PrNi4B (P6/mmm)

The starting structure is Materials Project mp-1101772.

Method
VASP relaxed the atoms and the lattice in PBE, with PBE PAW potentials (B, Ni_pv, Pr_3), a 520 eV cutoff, Gaussian smearing of 0.1 eV and 6×6×4 k-points along the computed cell's own vectors. The spins are collinear and spin–orbit coupling is left out, so no moment has an orbital part. An atom's moment is the part within a sphere round it, so the atoms' moments needn't add up to the cell's.

Computing times, on virtual CPUs of a shared Intel Xeon server
Method | k-points | Work | Runs | Total CPU time
PBE (VASP) | 6×6×4 | 1 cell of 12 atoms, relaxed | 6 | 8.1 h
A total includes any relaxation, mostly from another method's geometry, and further runs for band edges, spin states, other properties or references, whose cells and meshes can differ.

The 4f electrons of Pr are frozen in the core, as in Pr³⁺, so no computed moment includes theirs. By Hund's rules the free ion has 3.2 μB, from spin and orbit together, and a crystal's field can lower that. The PBE formation energy is against the pure elements, each relaxed by the same method, and has no fitted corrections. In a test on known compounds, such values lay typically 0.05 eV per atom from measured enthalpies, and over 0.18 in one case of ten. It doesn't show whether the crystal is stable against other compounds.

Structure
The crystal is hexagonal, P6/mmm (No. 191), with a = 5.070 Å, c = 6.984 Å. These and the sites are of the conventional cell, and the computed one has 12 atoms.

Element | Site | Position | Spin moment in PBE, without the 4f electrons of Pr (μB)
B | 2d | 1/3, 2/3, 1/2 | 0.00
Ni | 2c | 1/3, 2/3, 0 | 0.00
Ni | 6i | 0, 1/2, 0.2938 | 0.00
Pr | 1a | 0, 0, 0 | 0.00
Pr | 1b | 0, 0, 1/2 | 0.00

Results
Net spin moment of the 12-atom cell, without the 4f electrons of Pr: PBE gives 0.00 μB
Formation energy: PBE gives −0.405 eV/atom
Volume: PBE gives 12.96 Å³ per atom

In PBE the state given has no atom with a moment of 0.1 μB or more, and no gap or one of under 0.1 eV. Its spins started with sizes of 1.5 μB on Ni. The crystal was first relaxed from a start with parallel spins, and two other patterns of signs were then tried at that geometry. Both ended with much the same moments as the first. An order that wasn't tried may lie lower. The relaxation kept the symmetry of the atoms and their starting spins. Any distortions of under 0.02 Å were then averaged out.